Relaxed structures: NaAlSi

Biaxial strain was applied to NaAlSi in the (110) plane. Positive strain is tensile. The atoms and the rest of the lattice relaxed, so that the only stress is the imposed one.

NaAlSi (P4/nmm), relaxed in PBE (VASP):
{"group": "P4/nmm", "origin": 2, "cell": {"a": 4.133, "c": 7.348}, "sites": [["Al", "2a", 0.25, 0.75, 0], ["Na", "2c", 0.25, 0.25, 0.3637], ["Si", "2c", 0.25, 0.25, 0.7911]]}

NaAlSi (P4/nmm), relaxed in PBE+D3(BJ) (GPAW):
{"group": "P4/nmm", "origin": 2, "cell": {"a": 4.078, "c": 7.204}, "sites": [["Al", "2a", 0.25, 0.75, 0], ["Na", "2c", 0.25, 0.25, 0.3645], ["Si", "2c", 0.25, 0.25, 0.7867]]}

NaAlSi (P4/nmm), relaxed in LDA (CP2K):
{"group": "P4/nmm", "origin": 2, "cell": {"a": 4.065, "c": 7.216}, "sites": [["Al", "2a", 0.25, 0.75, 0], ["Na", "2c", 0.25, 0.25, 0.3664], ["Si", "2c", 0.25, 0.25, 0.7907]]}

NaAlSi (P4/nmm), -1% biaxial strain in the (110) plane, relaxed in PBE (VASP):
{"group": "Cmme", "cell": {"a": 5.787, "b": 5.89, "c": 7.275}, "sites": [["Al", "4a", 0.25, 0, 0], ["Na", "4g", 0, 0.25, 0.636], ["Si", "4g", 0, 0.25, 0.2104]]}

NaAlSi (P4/nmm), -1% biaxial strain in the (110) plane, relaxed in LDA (CP2K):
{"group": "Cmme", "cell": {"a": 5.692, "b": 5.793, "c": 7.144}, "sites": [["Al", "4a", 0.25, 0, 0], ["Na", "4g", 0, 0.25, 0.6336], ["Si", "4g", 0, 0.25, 0.2107]]}

NaAlSi (P4/nmm), -0.5% biaxial strain in the (110) plane, relaxed in PBE (VASP):
{"group": "Cmme", "cell": {"a": 5.816, "b": 5.867, "c": 7.312}, "sites": [["Al", "4a", 0.25, 0, 0], ["Na", "4g", 0, 0.25, 0.6361], ["Si", "4g", 0, 0.25, 0.2096]]}

NaAlSi (P4/nmm), -0.5% biaxial strain in the (110) plane, relaxed in LDA (CP2K):
{"group": "Cmme", "cell": {"a": 5.721, "b": 5.771, "c": 7.18}, "sites": [["Al", "4a", 0.25, 0, 0], ["Na", "4g", 0, 0.25, 0.6336], ["Si", "4g", 0, 0.25, 0.21]]}

NaAlSi (P4/nmm), +0.5% biaxial strain in the (110) plane, relaxed in PBE (VASP):
{"group": "Cmme", "cell": {"a": 5.824, "b": 5.875, "c": 7.385}, "sites": [["Al", "4a", 0.25, 0, 0], ["Na", "4g", 0, 0.25, 0.3635], ["Si", "4g", 0, 0.25, 0.7919]]}

NaAlSi (P4/nmm), +1% biaxial strain in the (110) plane, relaxed in PBE (VASP):
{"group": "Cmme", "cell": {"a": 5.804, "b": 5.904, "c": 7.422}, "sites": [["Al", "4a", 0.25, 0, 0], ["Na", "4g", 0, 0.25, 0.3631], ["Si", "4g", 0, 0.25, 0.7927]]}

NaAlSi (P4/nmm), +1% biaxial strain in the (110) plane, relaxed in PBE+D3(BJ) (GPAW):
{"group": "Cmme", "cell": {"a": 5.727, "b": 5.825, "c": 7.276}, "sites": [["Al", "4a", 0.25, 0, 0], ["Na", "4g", 0, 0.25, 0.3645], ["Si", "4g", 0, 0.25, 0.7882]]}

NaAlSi (P4/nmm), +1% biaxial strain in the (110) plane, relaxed in r2SCAN (GPAW):
{"group": "Cmme", "cell": {"a": 5.779, "b": 5.876, "c": 7.399}, "sites": [["Al", "4a", 0.25, 0, 0], ["Na", "4g", 0, 0.25, 0.3622], ["Si", "4g", 0, 0.25, 0.7936]]}

NaAlSi (P4/nmm), +1% biaxial strain in the (110) plane, relaxed in LDA (CP2K):
{"group": "Cmme", "cell": {"a": 5.708, "b": 5.807, "c": 7.288}, "sites": [["Al", "4a", 0.25, 0, 0], ["Na", "4g", 0, 0.25, 0.3664], ["Si", "4g", 0, 0.25, 0.7921]]}

NaAlSi (P4/nmm), +1% biaxial strain in the (110) plane, other dimensions held, relaxed in PBE (VASP):
{"group": "Cmme", "cell": {"a": 5.846, "b": 5.904, "c": 7.422}, "sites": [["Al", "4a", 0.25, 0, 0], ["Na", "4g", 0, 0.25, 0.363], ["Si", "4g", 0, 0.25, 0.7931]]}

NaAlSi (P4/nmm), +1% biaxial strain in the (110) plane, other dimensions held, relaxed in LDA (CP2K):
{"group": "Cmme", "cell": {"a": 5.749, "b": 5.807, "c": 7.288}, "sites": [["Al", "4a", 0.25, 0, 0], ["Na", "4g", 0, 0.25, 0.3662], ["Si", "4g", 0, 0.25, 0.7925]]}
